Relaxed structures: CaMg2Ti2O7

One point defect at a time was put into CaMg2Ti2O7: O vacancy (site 4 of 4); Ti vacancy; Ti interstitial. The perfect cell has 24 atoms. Its lattice was held, and the atoms relaxed.

CaMg2Ti2O7 (Imm2), relaxed in r2SCAN+rVV10:
{"group": "Imm2", "cell": {"a": 3.92, "b": 16.292, "c": 4.089}, "sites": [["Ca", "2b", 0, 0.5, 0.0218], ["Mg", "4d", 0, 0.2483, 0.6153], ["O", "2a", 0, 0, 0.1658], ["O", "4d", 0, 0.1143, 0.6324], ["O", "4d", 0, 0.2331, 0.1191], ["O", "4d", 0, 0.384, 0.6263], ["Ti", "4d", 0, 0.1127, 0.0715]]}

A neutral O vacancy (site 4 of 4) in CaMg2Ti2O7 (Imm2), 24-atom cell, spin-polarized, relaxed in r2SCAN:
23
Lattice="3.9175 0 -4.1365 3.9175 0 4.1365 1.9587 -8.1551 -2.0683" pbc="T T T"
Ca 6.027 -7.796 -5.757
Ti 3.917 -6.434 -3.709
O 5.875 -6.399 -3.687
O 3.913 -4.376 -3.744
Mg 5.875 -4.336 -3.689
Ti 1.97 -1.755 -1.866
Ca 5.726 -7.796 -1.608
O 7.835 -6.547 -1.626
O 3.917 -6.126 -1.616
Mg 3.917 -4.096 -1.622
Mg 7.835 -3.987 -1.62
O 1.961 -3.743 -1.592
O 5.874 -3.744 -1.649
O 3.919 -1.931 -1.625
Ti 5.865 -1.757 -1.374
O 1.967 -0.156 -0.973
O 5.877 -6.397 0.45
Mg 5.877 -4.313 0.448
O 5.877 -1.462 0.446
Ti 3.918 -6.43 0.477
O 3.922 -4.377 0.503
O 1.95 -0.146 1.89
O 3.916 -1.903 2.509

A neutral O vacancy (site 4 of 4) in CaMg2Ti2O7 (Imm2), 24-atom cell, spin-polarized, relaxed in PBEsol:
23
Lattice="3.9112 0 -4.1346 3.9112 0 4.1346 1.9556 -8.1448 -2.0673" pbc="T T T"
Ca 6.038 -7.739 -5.754
Ti 3.904 -6.435 -3.72
O 5.867 -6.405 -3.686
O 3.905 -4.388 -3.742
Mg 5.867 -4.339 -3.685
Ti 1.967 -1.747 -1.858
O 5.863 -3.738 -1.661
Ca 5.696 -7.738 -1.618
O 7.823 -6.56 -1.617
O 3.911 -6.121 -1.619
Mg 3.911 -4.093 -1.618
Mg 7.822 -3.974 -1.618
O 1.96 -3.738 -1.576
O 3.911 -1.904 -1.62
Ti 5.856 -1.747 -1.379
O 1.958 -0.131 -0.977
O 5.867 -6.39 0.449
Mg 5.867 -4.255 0.449
O 5.865 -1.606 0.449
Ti 3.918 -6.434 0.482
O 3.917 -4.388 0.506
O 1.954 -0.131 1.876
O 3.911 -1.884 2.518

A neutral O vacancy (site 4 of 4) in CaMg2Ti2O7 (Imm2), 24-atom cell, spin-polarized, relaxed in r2SCAN+rVV10:
23
Lattice="3.9197 0 -4.0892 3.9197 0 4.0892 1.9599 -8.1461 -2.0446" pbc="T T T"
Ca 5.995 -7.844 -5.678
O 3.914 -4.35 -3.697
Mg 5.877 -4.344 -3.654
Ti 3.922 -6.42 -3.612
O 5.867 -6.401 -3.649
Ti 1.97 -1.753 -1.841
Ca 5.765 -7.846 -1.572
O 7.84 -6.531 -1.638
O 3.918 -6.113 -1.587
Mg 3.919 -4.064 -1.608
Mg 7.84 -3.977 -1.604
O 1.961 -3.739 -1.581
O 5.878 -3.744 -1.627
O 3.925 -1.922 -1.635
Ti 5.87 -1.76 -1.373
O 1.97 -0.182 -0.927
O 5.891 -6.405 0.441
Mg 5.881 -4.345 0.436
O 5.88 -1.377 0.43
Ti 3.917 -6.406 0.464
O 3.925 -4.349 0.486
O 1.95 -0.137 1.892
O 3.915 -1.893 2.454

A neutral Ti vacancy in CaMg2Ti2O7 (Imm2), 24-atom cell, spin-polarized, relaxed in r2SCAN:
23
Lattice="3.9175 0 -4.1365 3.9175 0 4.1365 1.9587 -8.1551 -2.0683" pbc="T T T"
O 5.986 -6.514 -3.886
Ti 3.772 -6.36 -3.73
O 3.902 -4.372 -3.735
Mg 5.896 -4.052 -3.739
O 3.706 -8.124 -3.128
O 4.21 -6.014 -1.678
Mg 7.875 -4.315 -1.678
O 5.893 -3.98 -1.687
Mg 3.911 -3.92 -1.701
O 1.943 -3.798 -1.687
Ti 1.903 -1.788 -1.576
O 3.743 -1.833 -1.563
O 7.657 -6.49 -1.41
O 7.808 -2.198 -0.933
Ti 3.92 -6.284 0.08
O 4.615 -8.04 0.212
Ca 3.847 -0.09 0.179
Mg 5.892 -3.531 0.315
Ca 7.49 -0.082 0.266
O 3.964 -4.36 0.417
O 2.329 -2.061 0.448
O 5.815 -6.261 0.751
O 5.569 -1.563 0.778

A neutral Ti vacancy in CaMg2Ti2O7 (Imm2), 24-atom cell, spin-polarized, relaxed in PBEsol:
23
Lattice="3.9112 0 -4.1346 3.9112 0 4.1346 1.9556 -8.1448 -2.0673" pbc="T T T"
O 5.926 -6.567 -3.854
Ti 3.847 -6.361 -3.781
O 3.897 -4.405 -3.728
Mg 5.874 -3.951 -3.71
O 3.694 -8.11 -3.179
O 4.113 -6.082 -1.662
Mg 7.834 -4.278 -1.679
Mg 3.908 -3.98 -1.679
O 5.882 -3.922 -1.692
O 1.933 -3.8 -1.712
Ti 1.852 -1.796 -1.592
O 7.683 -6.484 -1.47
O 3.721 -1.868 -1.392
O 7.926 -2.138 -0.835
Ti 3.89 -6.309 0.111
O 4.591 -8.039 0.211
Ca 3.812 -0.068 0.21
Ca 7.52 -0.049 0.201
Mg 5.879 -3.542 0.286
O 3.937 -4.378 0.414
O 2.306 -1.976 0.434
O 5.824 -6.259 0.665
O 5.62 -1.547 0.762

A neutral Ti vacancy in CaMg2Ti2O7 (Imm2), 24-atom cell, spin-polarized, relaxed in r2SCAN+rVV10:
23
Lattice="3.9197 0 -4.0892 3.9197 0 4.0892 1.9599 -8.1461 -2.0446" pbc="T T T"
O 5.997 -6.511 -3.857
Ti 3.749 -6.351 -3.68
O 3.903 -4.371 -3.698
Mg 5.897 -4.084 -3.707
O 3.706 -8.119 -3.074
O 4.233 -6.009 -1.662
Mg 7.878 -4.289 -1.665
O 5.897 -3.976 -1.678
Mg 3.921 -3.898 -1.684
O 1.951 -3.791 -1.672
Ti 1.905 -1.783 -1.555
O 3.743 -1.804 -1.594
O 7.651 -6.483 -1.415
O 7.815 -2.201 -0.898
Ti 3.927 -6.28 0.095
O 4.62 -8.045 0.217
Ca 3.857 -0.071 0.166
Mg 5.903 -3.514 0.302
Ca 7.499 -0.098 0.304
O 3.969 -4.348 0.402
O 2.334 -2.081 0.478
O 5.817 -6.259 0.758
O 5.542 -1.559 0.76

A neutral Ti interstitial in CaMg2Ti2O7 (Imm2), 24-atom cell, spin-polarized, relaxed in r2SCAN:
25
Lattice="3.9175 0 -4.1365 3.9175 0 4.1365 1.9587 -8.1551 -2.0683" pbc="T T T"
Ca 5.875 -7.284 -5.745
Ti 3.916 -6.337 -3.683
O 5.87 -6.24 -3.687
O 3.916 -4.233 -3.679
Mg 5.919 -4.15 -3.675
Ti 3.919 -2.04 -3.674
Mg 7.827 -4.236 -1.653
O 3.915 -2.093 -1.683
Ca 5.879 -7.778 -1.649
O 3.985 -6.289 -1.609
O 7.768 -6.286 -1.614
Mg 3.926 -4.237 -1.57
O 1.958 -3.962 -1.61
O 5.877 -3.925 -1.61
Ti 1.96 -1.898 -1.609
Ti 5.876 -1.907 -1.606
O 1.981 -0.038 -1.605
O 5.848 -0.048 -1.599
Ti 3.92 -6.346 0.452
O 5.881 -6.257 0.461
O 3.919 -4.36 0.457
Mg 5.834 -4.151 0.455
O 1.972 -2.017 0.462
O 5.864 -2.019 0.46
O 3.92 -2.076 2.606

A neutral Ti interstitial in CaMg2Ti2O7 (Imm2), 24-atom cell, spin-polarized, relaxed in PBEsol:
25
Lattice="3.9112 0 -4.1346 3.9112 0 4.1346 1.9556 -8.1448 -2.0673" pbc="T T T"
Ca 5.866 -7.267 -5.743
Ti 3.909 -6.338 -3.685
O 5.86 -6.237 -3.684
O 3.91 -4.224 -3.677
Mg 5.91 -4.143 -3.672
Ti 3.913 -2.051 -3.672
Ca 5.873 -7.729 -1.667
Mg 7.815 -4.231 -1.652
O 3.908 -2.087 -1.679
O 3.98 -6.288 -1.614
O 7.755 -6.285 -1.607
Mg 3.919 -4.233 -1.569
O 1.954 -3.955 -1.609
O 5.868 -3.92 -1.608
Ti 1.957 -1.898 -1.606
Ti 5.866 -1.904 -1.604
O 1.986 -0.035 -1.598
O 5.824 -0.047 -1.589
Ti 3.915 -6.344 0.447
O 5.872 -6.26 0.455
O 3.913 -4.362 0.458
Mg 5.825 -4.144 0.455
O 1.968 -2.014 0.462
O 5.855 -2.017 0.465
O 3.913 -2.065 2.603

A neutral Ti interstitial in CaMg2Ti2O7 (Imm2), 24-atom cell, spin-polarized, relaxed in r2SCAN+rVV10:
25
Lattice="3.9197 0 -4.0892 3.9197 0 4.0892 1.9599 -8.1461 -2.0446" pbc="T T T"
Ca 5.878 -7.291 -5.677
Ti 3.918 -6.326 -3.639
O 5.875 -6.236 -3.637
O 3.918 -4.222 -3.637
Mg 5.922 -4.151 -3.632
Ti 3.92 -2.034 -3.635
Ca 5.881 -7.814 -1.623
O 3.982 -6.278 -1.591
O 7.777 -6.275 -1.594
Mg 3.928 -4.222 -1.551
Mg 7.832 -4.221 -1.634
O 1.959 -3.957 -1.592
O 5.881 -3.922 -1.592
O 3.918 -2.074 -1.644
Ti 1.962 -1.896 -1.595
Ti 5.881 -1.903 -1.586
O 1.978 -0.036 -1.591
O 5.858 -0.046 -1.581
Ti 3.921 -6.335 0.449
Mg 5.838 -4.154 0.449
O 5.884 -6.249 0.451
O 3.921 -4.349 0.452
O 1.973 -2.017 0.454
O 5.863 -2.021 0.454
O 3.923 -2.063 2.55
